Relaxed structures: AlGe2TaO6

Hydrostatic pressure was applied to AlGe2TaO6. The atoms and the lattice relaxed at each pressure.

AlGe2TaO6 (Fm-3m), at 2.5 GPa, relaxed in PBEsol (Quantum ESPRESSO):
{"group": "Fm-3m", "cell": {"a": 7.623}, "sites": [["Al", "4a", 0, 0, 0], ["Ge", "8c", 0.25, 0.25, 0.25], ["O", "24e", 0, 0, 0.2435], ["Ta", "4b", 0, 0, 0.5]]}

AlGe2TaO6 (Fm-3m), at 5 GPa, relaxed in PBEsol (Quantum ESPRESSO):
{"group": "Fm-3m", "cell": {"a": 7.593}, "sites": [["Al", "4a", 0, 0, 0], ["Ge", "8c", 0.25, 0.25, 0.25], ["O", "24e", 0, 0, 0.2432], ["Ta", "4b", 0, 0, 0.5]]}

AlGe2TaO6 (Fm-3m), at 7.5 GPa, relaxed in PBEsol (Quantum ESPRESSO):
{"group": "Fm-3m", "cell": {"a": 7.565}, "sites": [["Al", "4a", 0, 0, 0], ["Ge", "8c", 0.25, 0.25, 0.25], ["O", "24e", 0, 0, 0.243], ["Ta", "4b", 0, 0, 0.5]]}
